Relaxed structures: ScFeO3

In ScFeO3, every Fe atom was replaced by Co or Ni. Each began in the structure of ScFeO3, and the atoms and the lattice relaxed within its symmetry.

ScNiO3 (P4mm), held on the lattice of ScFeO3, spin-polarized, relaxed in PBEsol (VASP):
{"group": "P4mm", "cell": {"a": 3.519, "c": 4.834}, "sites": [["Ni", "1b", 0.5, 0.5, 0.6001], ["O", "1b", 0.5, 0.5, 0.1914], ["O", "2c", 0, 0.5, 0.7287], ["Sc", "1a", 0, 0, 0.9796]]}
